Relaxed structures: ZrSn3S5Te3

In ZrSn3S5Te3, one S atom in 15 (site 1 of 5) was replaced by As, Br or I. All runs used one cell of 36 atoms, in which the atoms and the lattice relaxed.

ZrSn3S5Te3 (P3m1), relaxed in rVV10:
{"group": "P3m1", "cell": {"a": 3.86, "c": 25.145}, "sites": [["S", "1a", 0, 0, 0.1231], ["S", "1c", "2/3", "1/3", 0.0147], ["S", "1c", "2/3", "1/3", 0.2388], ["S", "1c", "2/3", "1/3", 0.4891], ["S", "1c", "2/3", "1/3", 0.756], ["Sn", "1a", 0, 0, 0.9567], ["Sn", "1b", "1/3", "2/3", 0.1805], ["Sn", "1b", "1/3", "2/3", 0.6974], ["Te", "1a", 0, 0, 0.6183], ["Te", "1b", "1/3", "2/3", 0.3603], ["Te", "1b", "1/3", "2/3", 0.8775], ["Zr", "1a", 0, 0, 0.4375]]}

ZrSn3S5Te3 (P3m1), relaxed in HSE06+D3(BJ):
{"group": "P3m1", "cell": {"a": 3.76, "c": 24.108}, "sites": [["S", "1a", 0, 0, 0.1245], ["S", "1b", "1/3", "2/3", 0.0108], ["S", "1b", "1/3", "2/3", 0.2406], ["S", "1b", "1/3", "2/3", 0.4944], ["S", "1b", "1/3", "2/3", 0.7541], ["Sn", "1a", 0, 0, 0.9519], ["Sn", "1c", "2/3", "1/3", 0.1821], ["Sn", "1c", "2/3", "1/3", 0.6947], ["Te", "1a", 0, 0, 0.6192], ["Te", "1c", "2/3", "1/3", 0.3617], ["Te", "1c", "2/3", "1/3", 0.8758], ["Zr", "1a", 0, 0, 0.4402]]}

As substituting for S (site 1 of 5) in ZrSn3S5Te3 (P3m1), 1 in 15, relaxed in r2SCAN+D3(BJ):
{"group": "P31m", "cell": {"a": 6.582, "c": 25.334}, "sites": [["As", "1a", 0, 0, 0.9839], ["S", "1a", 0, 0, 0.2489], ["S", "1a", 0, 0, 0.5096], ["S", "1a", 0, 0, 0.762], ["S", "2b", "1/3", "2/3", 0.2493], ["S", "2b", "1/3", "2/3", 0.5095], ["S", "2b", "1/3", "2/3", 0.7617], ["S", "2b", "1/3", "2/3", 0.9904], ["S", "3c", 0, 0.666, 0.8735], ["Sn", "3c", 0, 0.3334, 0.3058], ["Sn", "3c", 0, 0.3336, 0.818], ["Sn", "3c", 0, 0.6677, 0.0445], ["Te", "3c", 0, 0.3333, 0.6364], ["Te", "3c", 0, 0.341, 0.1227], ["Te", "3c", 0, 0.6668, 0.3793], ["Zr", "3c", 0, 0.6667, 0.561]]}

As substituting for S (site 1 of 5) in ZrSn3S5Te3 (P3m1), 1 in 15, relaxed in rVV10:
{"group": "P31m", "cell": {"a": 6.688, "c": 25.217}, "sites": [["As", "1a", 0, 0, 0.022], ["S", "1a", 0, 0, 0.2389], ["S", "1a", 0, 0, 0.4887], ["S", "1a", 0, 0, 0.7555], ["S", "2b", "1/3", "2/3", 0.0142], ["S", "2b", "1/3", "2/3", 0.239], ["S", "2b", "1/3", "2/3", 0.4887], ["S", "2b", "1/3", "2/3", 0.7548], ["S", "3c", 0, 0.667, 0.1231], ["Sn", "3c", 0, 0.3332, 0.1809], ["Sn", "3c", 0, 0.3334, 0.6966], ["Sn", "3c", 0, 0.6665, 0.9586], ["Te", "3c", 0, 0.3334, 0.3604], ["Te", "3c", 0, 0.342, 0.8761], ["Te", "3c", 0, 0.6667, 0.6175], ["Zr", "3c", 0, 0.6667, 0.4373]]}

As substituting for S (site 1 of 5) in ZrSn3S5Te3 (P3m1), 1 in 15, relaxed in HSE06+D3(BJ):
{"group": "P31m", "cell": {"a": 6.491, "c": 24.302}, "sites": [["As", "1a", 0, 0, 0.0181], ["S", "1a", 0, 0, 0.2407], ["S", "1a", 0, 0, 0.4936], ["S", "1a", 0, 0, 0.7527], ["S", "2b", "1/3", "2/3", 0.0115], ["S", "2b", "1/3", "2/3", 0.2411], ["S", "2b", "1/3", "2/3", 0.4936], ["S", "2b", "1/3", "2/3", 0.7522], ["S", "3c", 0, 0.6658, 0.1252], ["Sn", "3c", 0, 0.3333, 0.6935], ["Sn", "3c", 0, 0.3337, 0.1826], ["Sn", "3c", 0, 0.6678, 0.9551], ["Te", "3c", 0, 0.3333, 0.3613], ["Te", "3c", 0, 0.341, 0.8743], ["Te", "3c", 0, 0.6668, 0.6179], ["Zr", "3c", 0, 0.6667, 0.4395]]}

Br substituting for S (site 1 of 5) in ZrSn3S5Te3 (P3m1), 1 in 15, relaxed in r2SCAN+D3(BJ):
{"group": "P31m", "cell": {"a": 6.644, "c": 25.173}, "sites": [["Br", "1a", 0, 0, 0.9828], ["S", "1a", 0, 0, 0.2487], ["S", "1a", 0, 0, 0.5088], ["S", "1a", 0, 0, 0.7609], ["S", "2b", "1/3", "2/3", 0.2484], ["S", "2b", "1/3", "2/3", 0.5088], ["S", "2b", "1/3", "2/3", 0.7607], ["S", "2b", "1/3", "2/3", 0.9928], ["S", "3c", 0, 0.6655, 0.872], ["Sn", "3c", 0, 0.3334, 0.3055], ["Sn", "3c", 0, 0.3335, 0.8166], ["Sn", "3c", 0, 0.6474, 0.0523], ["Te", "3c", 0, 0.3251, 0.1234], ["Te", "3c", 0, 0.3333, 0.635], ["Te", "3c", 0, 0.6666, 0.3782], ["Zr", "3c", 0, 0.6667, 0.5597]]}

Br substituting for S (site 1 of 5) in ZrSn3S5Te3 (P3m1), 1 in 15, relaxed in rVV10:
{"group": "P31m", "cell": {"a": 6.737, "c": 25.157}, "sites": [["Br", "1a", 0, 0, 0.9781], ["S", "1a", 0, 0, 0.2459], ["S", "1a", 0, 0, 0.5107], ["S", "1a", 0, 0, 0.7594], ["S", "2b", "1/3", "2/3", 0.2453], ["S", "2b", "1/3", "2/3", 0.5107], ["S", "2b", "1/3", "2/3", 0.759], ["S", "2b", "1/3", "2/3", 0.9876], ["S", "3c", 0, 0.6646, 0.874], ["Sn", "3c", 0, 0.3337, 0.3039], ["Sn", "3c", 0, 0.3337, 0.817], ["Sn", "3c", 0, 0.6462, 0.0489], ["Te", "3c", 0, 0.3259, 0.1245], ["Te", "3c", 0, 0.3333, 0.6382], ["Te", "3c", 0, 0.6668, 0.382], ["Zr", "3c", 0, 0.6666, 0.5616]]}

Br substituting for S (site 1 of 5) in ZrSn3S5Te3 (P3m1), 1 in 15, relaxed in HSE06+D3(BJ):
{"group": "P31m", "cell": {"a": 6.555, "c": 24.166}, "sites": [["Br", "1a", 0, 0, 0.0181], ["S", "1a", 0, 0, 0.2422], ["S", "1a", 0, 0, 0.4946], ["S", "1a", 0, 0, 0.7526], ["S", "2b", "1/3", "2/3", 0.0084], ["S", "2b", "1/3", "2/3", 0.2425], ["S", "2b", "1/3", "2/3", 0.4946], ["S", "2b", "1/3", "2/3", 0.7531], ["S", "3c", 0, 0.3349, 0.1273], ["Sn", "3c", 0, 0.3525, 0.9466], ["Sn", "3c", 0, 0.6664, 0.6937], ["Sn", "3c", 0, 0.6665, 0.1846], ["Te", "3c", 0, 0.3334, 0.619], ["Te", "3c", 0, 0.6667, 0.3631], ["Te", "3c", 0, 0.6754, 0.8731], ["Zr", "3c", 0, 0.3334, 0.4411]]}

I substituting for S (site 1 of 5) in ZrSn3S5Te3 (P3m1), 1 in 15, relaxed in r2SCAN+D3(BJ):
{"group": "P31m", "cell": {"a": 6.655, "c": 25.448}, "sites": [["I", "1a", 0, 0, 0.9791], ["S", "1a", 0, 0, 0.2513], ["S", "1a", 0, 0, 0.5084], ["S", "1a", 0, 0, 0.7576], ["S", "2b", "1/3", "2/3", 0.2511], ["S", "2b", "1/3", "2/3", 0.5084], ["S", "2b", "1/3", "2/3", 0.7572], ["S", "2b", "1/3", "2/3", 0.998], ["S", "3c", 0, 0.6643, 0.8673], ["Sn", "3c", 0, 0.3334, 0.3074], ["Sn", "3c", 0, 0.3337, 0.8124], ["Sn", "3c", 0, 0.6464, 0.0565], ["Te", "3c", 0, 0.3252, 0.1269], ["Te", "3c", 0, 0.3333, 0.633], ["Te", "3c", 0, 0.6666, 0.3792], ["Zr", "3c", 0, 0.6667, 0.5586]]}

I substituting for S (site 1 of 5) in ZrSn3S5Te3 (P3m1), 1 in 15, relaxed in rVV10:
{"group": "P31m", "cell": {"a": 6.746, "c": 25.409}, "sites": [["I", "1a", 0, 0, 0.0259], ["S", "1a", 0, 0, 0.2436], ["S", "1a", 0, 0, 0.4898], ["S", "1a", 0, 0, 0.7517], ["S", "2b", "1/3", "2/3", 0.0071], ["S", "2b", "1/3", "2/3", 0.2444], ["S", "2b", "1/3", "2/3", 0.4898], ["S", "2b", "1/3", "2/3", 0.7522], ["S", "3c", 0, 0.3372, 0.1303], ["Sn", "3c", 0, 0.3546, 0.9469], ["Sn", "3c", 0, 0.666, 0.187], ["Sn", "3c", 0, 0.6663, 0.6943], ["Te", "3c", 0, 0.3331, 0.6171], ["Te", "3c", 0, 0.6667, 0.3637], ["Te", "3c", 0, 0.6734, 0.8718], ["Zr", "3c", 0, 0.3334, 0.4396]]}

I substituting for S (site 1 of 5) in ZrSn3S5Te3 (P3m1), 1 in 15, relaxed in HSE06+D3(BJ):
{"group": "P31m", "cell": {"a": 6.567, "c": 24.377}, "sites": [["I", "1a", 0, 0, 0.9779], ["S", "1a", 0, 0, 0.2496], ["S", "1a", 0, 0, 0.5051], ["S", "1a", 0, 0, 0.7552], ["S", "2b", "1/3", "2/3", 0.2491], ["S", "2b", "1/3", "2/3", 0.5051], ["S", "2b", "1/3", "2/3", 0.7546], ["S", "2b", "1/3", "2/3", 0.996], ["S", "3c", 0, 0.6635, 0.8688], ["Sn", "3c", 0, 0.3336, 0.3079], ["Sn", "3c", 0, 0.3337, 0.8119], ["Sn", "3c", 0, 0.6462, 0.0571], ["Te", "3c", 0, 0.3244, 0.1301], ["Te", "3c", 0, 0.3333, 0.6351], ["Te", "3c", 0, 0.6667, 0.3819], ["Zr", "3c", 0, 0.6666, 0.558]]}
